Relaxed structures: TiTaC

In TiTaC, every Ta atom was replaced by Cr or Nb. Each began in the structure of TiTaC, and the atoms and the lattice relaxed within its symmetry.

TiTaC (R3m), relaxed in PBE (GPAW):
{"group": "R3m", "cell": {"a": 3.112, "c": 14.644}, "sites": [["C", "3a", 0, 0, 0.4974], ["Ta", "3a", 0, 0, 0.2482], ["Ti", "3a", 0, 0, 0.7544]]}

TiNbC (R3m), relaxed in PBE (GPAW):
{"group": "R3m", "cell": {"a": 3.119, "c": 14.639}, "sites": [["C", "3a", 0, 0, 0.4975], ["Nb", "3a", 0, 0, 0.2478], ["Ti", "3a", 0, 0, 0.7547]]}

TiCrC (R3m), held on the lattice of TiTaC, spin-polarized, relaxed in PBEsol (VASP):
{"group": "R3m", "cell": {"a": 3.085, "c": 14.481}, "sites": [["C", "3a", 0, 0, 0.4933], ["Cr", "3a", 0, 0, 0.7631], ["Ti", "3a", 0, 0, 0.2436]]}
